Relaxed structures: HfGa3

In HfGa3, a fraction x of the Ga atoms was replaced by Al. Every composition used one cell of 8 atoms with 6 of these sites, and the atoms and the lattice relaxed.

HfGa3 (Fmmm), relaxed in r2SCAN (VASP):
{"group": "Fmmm", "cell": {"a": 5.441, "b": 5.459, "c": 9.018}, "sites": [["Ga", "4b", 0, 0, 0.5], ["Ga", "8f", 0.25, 0.25, 0.25], ["Hf", "4a", 0, 0, 0]]}

HfGa3 (Fmmm), relaxed in PBEsol (VASP):
{"group": "Fmmm", "cell": {"a": 5.425, "b": 5.441, "c": 8.949}, "sites": [["Ga", "4b", 0, 0, 0.5], ["Ga", "8f", 0.25, 0.25, 0.25], ["Hf", "4a", 0, 0, 0]]}

HfGa3 (Fmmm), relaxed in LDA (GPAW):
{"group": "Fmmm", "cell": {"a": 5.385, "b": 5.401, "c": 8.889}, "sites": [["Ga", "4b", 0, 0, 0.5], ["Ga", "8f", 0.25, 0.25, 0.25], ["Hf", "4a", 0, 0, 0]]}

HfGa3 (Fmmm), relaxed in BEEF-vdW (VASP):
{"group": "Fmmm", "cell": {"a": 5.517, "b": 5.533, "c": 9.104}, "sites": [["Ga", "4b", 0, 0, 0.5], ["Ga", "8f", 0.25, 0.25, 0.25], ["Hf", "4a", 0, 0, 0]]}

Hf2AlGa5 (Cmmm), relaxed in PBEsol (VASP):
{"group": "Cmmm", "cell": {"a": 5.474, "b": 8.839, "c": 5.461}, "sites": [["Al", "2b", 0, 0.5, 0], ["Ga", "2d", 0, 0, 0.5], ["Ga", "8m", 0.25, 0.25, 0.2488], ["Hf", "2a", 0, 0, 0], ["Hf", "2c", 0, 0.5, 0.5]]}

Hf2AlGa5 (Cmmm), relaxed in BEEF-vdW (VASP):
{"group": "Cmmm", "cell": {"a": 5.557, "b": 8.986, "c": 5.543}, "sites": [["Al", "2b", 0, 0.5, 0], ["Ga", "2d", 0, 0, 0.5], ["Ga", "8m", 0.25, 0.25, 0.2486], ["Hf", "2a", 0, 0, 0], ["Hf", "2c", 0, 0.5, 0.5]]}

HfAl2Ga (F222), relaxed in r2SCAN (VASP):
{"group": "F222", "cell": {"a": 5.507, "b": 5.515, "c": 8.835}, "sites": [["Al", "4b", 0, 0, 0.5], ["Al", "4d", 0.25, 0.25, 0.75], ["Ga", "4c", 0.25, 0.25, 0.25], ["Hf", "4a", 0, 0, 0]]}

HfAl2Ga (F222), relaxed in PBEsol (VASP):
{"group": "F222", "cell": {"a": 5.498, "b": 5.505, "c": 8.808}, "sites": [["Al", "4b", 0, 0, 0.5], ["Al", "4d", 0.25, 0.25, 0.75], ["Ga", "4c", 0.25, 0.25, 0.25], ["Hf", "4a", 0, 0, 0]]}

HfAl2Ga (F222), relaxed in LDA (GPAW):
{"group": "F222", "cell": {"a": 5.456, "b": 5.465, "c": 8.753}, "sites": [["Al", "4b", 0, 0, 0.5], ["Al", "4d", 0.25, 0.25, 0.75], ["Ga", "4c", 0.25, 0.25, 0.25], ["Hf", "4a", 0, 0, 0]]}

HfAl2Ga (F222), relaxed in BEEF-vdW (VASP):
{"group": "F222", "cell": {"a": 5.555, "b": 5.561, "c": 8.9}, "sites": [["Al", "4b", 0, 0, 0.5], ["Al", "4d", 0.25, 0.25, 0.75], ["Ga", "4c", 0.25, 0.25, 0.25], ["Hf", "4a", 0, 0, 0]]}

Hf2Al5Ga (C222), relaxed in PBEsol (VASP):
{"group": "C222", "cell": {"a": 5.526, "b": 8.818, "c": 5.518}, "sites": [["Al", "2a", 0, 0, 0], ["Al", "2b", 0, 0.5, 0], ["Al", "2d", 0, 0, 0.5], ["Al", "4k", 0.25, 0.25, 0.2468], ["Ga", "2c", 0, 0.5, 0.5], ["Hf", "4k", 0.25, 0.25, 0.7476]]}

Hf2Al5Ga (C222), relaxed in BEEF-vdW (VASP):
{"group": "C222", "cell": {"a": 5.573, "b": 8.892, "c": 5.566}, "sites": [["Al", "2a", 0, 0, 0], ["Al", "2b", 0, 0.5, 0], ["Al", "2d", 0, 0, 0.5], ["Al", "4k", 0.25, 0.25, 0.2468], ["Ga", "2c", 0, 0.5, 0.5], ["Hf", "4k", 0.25, 0.25, 0.7481]]}

HfAl3 (Fmmm), relaxed in r2SCAN (VASP) (doubtful: two programs disagree under PBEsol):
{"group": "Fmmm", "cell": {"a": 5.54, "b": 5.547, "c": 8.845}, "sites": [["Al", "4b", 0, 0, 0.5], ["Al", "8f", 0.25, 0.25, 0.25], ["Hf", "4a", 0, 0, 0]]}

HfAl3 (Fmmm), relaxed in BEEF-vdW (VASP):
{"group": "Fmmm", "cell": {"a": 5.574, "b": 5.58, "c": 8.893}, "sites": [["Al", "4b", 0, 0, 0.5], ["Al", "8f", 0.25, 0.25, 0.25], ["Hf", "4a", 0, 0, 0]]}
